Relaxed structures: MnP

The outermost plane of P on both faces of a (001) film of MnP was replaced by B, As or Sb. The film has 12 atoms in its cell. They relaxed, at the in-plane lattice that an earlier step gave it.

A (001) film of MnP, about 9 Å thick, with Sb for the outermost P, spin-polarized, relaxed in PBE (Quantum ESPRESSO):
12
Lattice="5.1993 0 0 0 3.1714 0 0 0 21.03" pbc="T T F"
Sb 3.43 0.793 5.89
Mn 0 2.379 7.296
Mn 2.588 2.379 7.952
P 1.048 0.793 8.605
P 4.225 2.379 9.486
Mn 2.66 0.793 10.215
Mn 0.06 0.793 10.815
P 1.626 2.379 11.544
P 3.647 0.793 12.425
Mn 5.187 2.379 13.078
Mn 2.599 2.379 13.734
Sb 0.83 0.793 15.14
